Relaxed structures: HfTiSi4

One point defect at a time was put into HfTiSi4: Si vacancy (site 2 of 4); Ti vacancy; Ti-on-Hf antisite. The perfect cell has 30 atoms. Its lattice was held, and the atoms relaxed.

A neutral Si vacancy (site 2 of 4) in HfTiSi4 (Amm2), 30-atom cell, relaxed in PBEsol (VASP):
29
Lattice="3.597 -7.1655 0 -3.597 -1.7914 -6.948 3.597 1.7914 -6.948" pbc="T T T"
Ti 1.851 -3.626 -12.487
Si -0.004 -3.551 -10.567
Si 0.004 -0.031 -10.567
Si 1.798 -5.374 -10.503
Si 3.601 -3.59 -10.514
Si 1.78 -1.786 -10.536
Hf 3.624 -5.399 -8.401
Hf -0.027 -5.349 -8.401
Hf 0 -1.791 -8.387
Hf 3.592 -1.808 -8.417
Si 1.791 -7.152 -7.661
Si 1.806 -3.596 -7.661
Si 5.395 -3.583 -7.648
Si -1.944 -3.581 -7.426
Si 1.944 -0.002 -7.426
Si 0.006 -7.226 -6.067
Si 3.615 -7.152 -6.086
Si -0.018 -3.596 -6.086
Si 3.591 -3.522 -6.067
Ti 1.798 -5.374 -5.543
Ti 5.343 -5.331 -5.539
Ti -1.747 -1.756 -5.547
Ti 1.747 -1.826 -5.547
Si 1.805 -7.176 -3.558
Si 3.593 -5.367 -3.566
Si 1.792 -3.572 -3.558
Si 0 -1.791 -3.565
Si 1.817 -0.006 -3.588
Hf 3.602 -7.149 -1.469
